Trigonal InB3Al2N6 from first principles

InB3Al2N6 was built from InGa3Al2N6 (P3m1; itself made from AlN by substitution) by replacing Ga by B.

Method
PBEsol: plane-wave DFT (VASP), gave the structure
HSE06: hybrid DFT (VASP), at the PBEsol geometry
PET-OMAD-S: machine-learned potential, relaxed for itself

Computing times, on virtual CPUs of a shared server
Method | k-points | One run
PBEsol (VASP) | 11×11×2 | 77 s on 1 CPU
SCAN (VASP) | 11×11×2 | 7.9 min on 1 CPU
HSE06 (VASP) | 6×6×1 | 4.4 min on 6 CPUs
PET-OMAD-S | n/a | under 1 s on 1 CPU
One run is the wall time to compute the 12-atom cell from scratch, at fixed geometry with those k-points, plus any analysis of its bands, orbitals and charges, which differs between methods.

Structure
Trigonal, P3m1 (No. 156), with a = 2.904 Å, c = 14.546 Å
N 1b (1/3, 2/3, 0.9504), 1c (2/3, 1/3, 0.8116), 1a (0, 0, 0.5859), 1b (1/3, 2/3, 0.4477), 1c (2/3, 1/3, 0.3077), 1a (0, 0, 0.1278)
Al 1a (0, 0, 0.0012), 1c (2/3, 1/3, 0.1792)
B 1b (1/3, 2/3, 0.8465), 1a (0, 0, 0.4844), 1b (1/3, 2/3, 0.3436)
In 1c (2/3, 1/3, 0.6640)

Al has 4 N at 1.83 to 1.87 Å; In has 4 N at 2.03 to 2.15 Å; B has 4 N at 1.48 to 1.76 Å.

Properties
Property | Method and value
Band gap (eV) | PBEsol gives 0.71, HSE06 gives 1.80
Formation energy (eV/atom) | PBEsol gives −0.684, PET-OMAD-S gives −0.680
Volume per atom (Å³) | PBEsol gives 8.85, PET-OMAD-S gives 8.86
Bulk modulus (GPa) | PET-OMAD-S gives 224
Harmonic-mean electron mass (m_e) | PBEsol gives 0.875
Harmonic-mean hole mass (m_e) | PBEsol gives 1.12

In PBEsol the gap is direct; the valence edge is mainly N p. Local-orbital LDA in the program SIESTA disagrees on the formation energy, giving −1.096 eV/atom.

Stability
At 0 K, PET-OMAD-S finds no imaginary vibration in a supercell of 48 atoms.